Computed properties of Y2AsSb (P-6m2)

This crystal was modelled from Y2AsSb (P63/mmc) by rearranging the As and Sb atoms into a pattern of space group P-6m2.

How was it computed?
VASP relaxed the cell in r2SCAN, with PBE PAW potentials (As, Y_sv, Sb), a 450 eV cutoff, Gaussian smearing of 0.1 eV. A copy was also relaxed with PBEsol (VASP) and the machine-learned potential PET-MAD-S 1.6.

Computing times, on virtual CPUs of a shared Intel Xeon server
Method | k-points | One run
r2SCAN (VASP) | 8×8×1 | not given
r2SCAN (GPAW) | 8×8×1 | 49 min on 8 CPUs
PBEsol (VASP) | 8×8×1 | not given
HSE06 (VASP) | 8×8×1 | not given
PET-MAD-S 1.6 | n/a | under 1 s on 1 CPU
One run is the wall time to compute the 16-atom cell from scratch, at fixed geometry with those k-points, plus any analysis of its bands, orbitals and charges, which differs between methods. HSE06 (VASP) takes its exact exchange from every second k-point along each axis.

The density of states is a broadened average over interpolated bands, and can be 20% or more from the value at the Fermi level itself.

Where are the atoms?
The crystal is hexagonal (P-6m2). Its primitive cell in POSCAR format:
Y2AsSb
1.0
4.2234 0 0
-2.1117 3.6576 0
0 0 28.6538
As Sb Y
4 4 8
Direct
0 0 0.0011
0 0 0.2489
0.6667 0.3333 0.3679
0.6667 0.3333 0.8821
0 0 0.4937
0 0 0.7563
0.3333 0.6667 0.125
0.3333 0.6667 0.625
0.3333 0.6667 0.3058
0.3333 0.6667 0.822
0.6667 0.3333 0.1922
0.6667 0.3333 0.6923
0.6667 0.3333 0.0578
0.6667 0.3333 0.5577
0.3333 0.6667 0.428
0.3333 0.6667 0.9442

What does the calculation predict?
Property | r2SCAN | PBEsol | PET-MAD-S 1.6
Formation energy (eV/atom) | −1.544 | −1.311 | −1.543
Volume per atom (Å³) | 27.66 | 26.58 | 27.66
Bulk modulus (GPa) | n/a | n/a | 66
Density of states within 0.4 eV of E_F (states/eV per atom) | 0.14 | 0.22 | n/a

It has no band gap in r2SCAN, and the states at the Fermi level are mainly Y d. It has none in HSE06 either.

What is known of its stability?
At 0 K, PET-MAD-S 1.6 finds no imaginary vibration in a supercell of 64 atoms. In r2SCAN another ordering, of space group P63/mmc, lies 36 meV/atom lower.